Trigonal Cu2Pb3Se2Te3 from first principles

This crystal was derived from Sn2Ge3Se2Te3 (R3m; itself made from GeTe by substitution) by replacing Ge by Pb, then replacing Sn by Cu.

We optimised the atoms and lattice with plane-wave r2SCAN, keeping the symmetry. For comparison we relaxed it with PBEsol, the machine-learned potential SevenNet-l3i5 and r2SCAN+rVV10.

Computing times, on virtual CPUs of a shared AMD EPYC server
Method | k-points | One run
r2SCAN | 8×8×8 | 4.3 min on 1 CPU
PBEsol | 8×8×8 | 3.3 min on 1 CPU
r2SCAN+rVV10 | 8×8×8 | 82 s on 2 CPUs
HSE06 | 5×5×5 | 69 s on 8 CPUs
SevenNet-l3i5 | n/a | under 1 s on 1 CPU
One run is the wall time to compute the 10-atom cell from scratch, at fixed geometry with those k-points, plus any analysis of its bands, orbitals and charges, which differs between methods.

A machine-learned potential finds that this structure, once disturbed, distorts and gains at least 75 meV per atom. The density of states is a broadened average over interpolated bands, and can be 20% or more from the value at the Fermi level itself.

Trigonal, R3m (No. 160, hexagonal axes), with a = 4.172 Å, c = 52.782 Å
Pb 3a (0, 0, 0.9881), 3a (0, 0, 0.8053), 3a (0, 0, 0.4010)
Se 3a (0, 0, 0.2874), 3a (0, 0, 0.1047)
Cu 3a (0, 0, 0.5970), 3a (0, 0, 0.2050)
Te 3a (0, 0, 0.9016), 3a (0, 0, 0.5139), 3a (0, 0, 0.6960)

Property | Method and value
Formation energy (eV/atom) | r2SCAN gives −0.255, PBEsol gives −0.187, SevenNet-l3i5 gives −0.233, r2SCAN+rVV10 gives −0.257
Volume per atom (Å³) | r2SCAN gives 26.52, PBEsol gives 25.29, SevenNet-l3i5 gives 26.89, r2SCAN+rVV10 gives 25.98
Density of states at E_F (states/eV per atom) | r2SCAN gives 0.51, PBEsol gives 0.46, r2SCAN+rVV10 gives 0.50
Highest phonon at Γ (cm⁻¹) | r2SCAN gives 142, PBEsol gives 140, SevenNet-l3i5 gives 143

It has no band gap in r2SCAN.

At 0 K, r2SCAN finds it unstable, with imaginary vibration at the zone centre (down to 57i cm⁻¹).